Relaxed structures: NiO

In NiO, every O atom was replaced by S or Se. Each began in the structure of NiO, and the atoms and the lattice relaxed within its symmetry.

NiO (R-3m), spin-polarized, relaxed in BLYP (VASP):
{"group": "R-3m", "cell": {"a": 3.009, "c": 7.339}, "sites": [["Ni", "3a", 0, 0, 0], ["O", "3b", 0, 0, 0.5]]}

NiO (R-3m), spin-polarized, relaxed in SCAN+rVV10 (VASP):
{"group": "R-3m", "cell": {"a": 2.94, "c": 7.165}, "sites": [["Ni", "3a", 0, 0, 0], ["O", "3b", 0, 0, 0.5]]}

NiO (R-3m), spin-polarized, relaxed in HISS (our DFT code):
{"group": "R-3m", "cell": {"a": 2.947, "c": 7.199}, "sites": [["Ni", "3a", 0, 0, 0], ["O", "3b", 0, 0, 0.5]]}

NiS (started in Fm-3m), relaxed in BLYP (VASP):
{"group": "R-3m", "cell": {"a": 3.427, "c": 8.401}, "sites": [["Ni", "3a", 0, 0, 0], ["S", "3b", 0, 0, 0.5]]}

NiS (started in Fm-3m), relaxed in SCAN+rVV10 (VASP):
{"group": "R-3m", "cell": {"a": 3.318, "c": 8.104}, "sites": [["Ni", "3a", 0, 0, 0], ["S", "3b", 0, 0, 0.5]]}

NiS (started in Fm-3m), relaxed in LDA (CP2K):
{"group": "R-3m", "cell": {"a": 3.255, "c": 7.963}, "sites": [["Ni", "3a", 0, 0, 0], ["S", "3b", 0, 0, 0.5]]}

NiSe (Fm-3m), relaxed in BLYP (VASP):
{"group": "Fm-3m", "cell": {"a": 5.114}, "sites": [["Ni", "4a", 0, 0, 0], ["Se", "4b", 0, 0, 0.5]]}

NiSe (started in Fm-3m), relaxed in r2SCAN (VASP):
{"group": "R-3m", "cell": {"a": 3.504, "c": 8.579}, "sites": [["Ni", "3a", 0, 0, 0], ["Se", "3b", 0, 0, 0.5]]}

NiSe (started in Fm-3m), relaxed in HISS (our DFT code):
{"group": "R-3m", "cell": {"a": 3.473, "c": 8.513}, "sites": [["Ni", "3a", 0, 0, 0], ["Se", "3b", 0, 0, 0.5]]}

NiSe (started in Fm-3m), relaxed in HSE06 (our DFT code):
{"group": "R-3m", "cell": {"a": 3.486, "c": 8.545}, "sites": [["Ni", "3a", 0, 0, 0], ["Se", "3b", 0, 0, 0.5]]}

NiSe (Fm-3m), relaxed in LDA (CP2K):
{"group": "Fm-3m", "cell": {"a": 4.855}, "sites": [["Ni", "4a", 0, 0, 0], ["Se", "4b", 0, 0, 0.5]]}
